Crystal record: Cs2K2Co2O5 (P21/c)

The starting structure is that of K4Fe2O5 (P21/c), with Fe replaced by Co, and the K on one of its sites replaced by Cs.

Method
VASP relaxed the atoms and the lattice in PBE+U, with PBE PAW potentials (O, K_sv, Co, Cs_sv), a 520 eV cutoff, Gaussian smearing of 0.05 eV, U = 3.32 eV on Co d and 3×4×2 k-points along the computed cell's own vectors. r2SCAN was run once at that geometry, with no U, from the same starting spins. The spins are collinear and spin–orbit coupling is left out, so no moment has an orbital part. An atom's moment is the part within a sphere round it, so the atoms' moments needn't add up to the cell's. In a test, such moments on V to Ni lay typically 0.2 to 0.4 μB from measured ordered moments. In a test, a search of spin orders like the one below ended with antiparallel spins for three in four known antiferromagnets, and with parallel ones for seven in eight ferromagnets.

Computing times, on virtual CPUs of a shared Intel Xeon server
Method | k-points | Work | Runs | Total CPU time
PBE+U (VASP) | 3×4×2 | 1 cell of 22 atoms, relaxed | 22 | 25 h
r2SCAN (VASP) | 3×4×2 | 1 cell of 22 atoms, fixed geometry | 1 | 5.1 h
A total includes any relaxation, mostly from another method's geometry, and further runs for band edges, spin states, other properties or references, whose cells and meshes can differ.

The atoms moved far, or the cell changed much in shape, as it relaxed. So its bonds may not be those of the starting structure. The PBE+U formation energy is against the pure elements, each relaxed by the same method but with no U on Co. It includes the fitted corrections of Wang et al. (2021) that the Materials Project uses: −0.687 eV for each O and −1.638 eV for each Co. In a test on known compounds, such values lay typically 0.05 eV per atom from measured enthalpies, and over 0.18 in one case of ten. It doesn't show whether the crystal is stable against other compounds.

Structure
The crystal is monoclinic (P21/c). Its 22-atom cell in POSCAR format:
Cs2K2Co2O5
1.0
7.7921 0 0.6826
0 5.8667 0
-1.9364 0 10.0345
O K Co Cs
10 4 4 4
Direct
0.5573 0.6449 0.2175
0.4427 0.3551 0.7825
0.1971 0.8033 0.1149
0.5573 0.8551 0.7175
0.8029 0.3033 0.3851
0.5 0 0
0.8029 0.1967 0.8851
0.4427 0.1449 0.2825
0.5 0.5 0.5
0.1971 0.6967 0.6149
0.3323 0.396 0.0461
0.6677 0.604 0.9539
0.6677 0.896 0.4539
0.3323 0.104 0.5461
0.4082 0.5918 0.6623
0.4082 0.9082 0.1623
0.5918 0.0918 0.8377
0.5918 0.4082 0.3377
0.145 0.5401 0.3472
0.145 0.9599 0.8472
0.855 0.4599 0.6528
0.855 0.0401 0.1528

Spin moments in μB, in the same order of atoms:
PBE+U: −0.08 0.08 0.30 −0.08 −0.30 0.00 −0.30 0.08 0.00 0.30 0.00 0.00 0.00 0.00 2.84 2.84 −2.84 −2.84 0.00 0.00 0.00 0.00
r2SCAN: −0.09 0.09 0.34 −0.09 −0.34 0.00 −0.34 0.09 0.00 0.34 0.00 0.00 0.00 0.00 2.76 2.76 −2.76 −2.76 0.00 0.00 0.00 0.00

Results
Net spin moment of the 22-atom cell: PBE+U gives 0.00 μB, r2SCAN gives 0.00 μB
Formation energy: PBE+U gives −1.486 eV/atom
Volume: PBE+U gives 21.20 Å³ per atom

In PBE+U the state given has antiparallel spins that cancel, and a gap at the computed k-points. Its spins started with sizes of 0.6 μB on Co. The crystal was first relaxed from a start with parallel spins, and two other patterns of signs were then tried at that geometry. The lower lay 181 meV per atom of Co below the first state, so it was relaxed in its turn and is the one given. The first had parallel spins, with a net moment of 16.00 μB for this cell. An order that wasn't tried may lie lower. The relaxation kept the symmetry of the atoms and their starting spins. Any distortions of under 0.02 Å were then averaged out.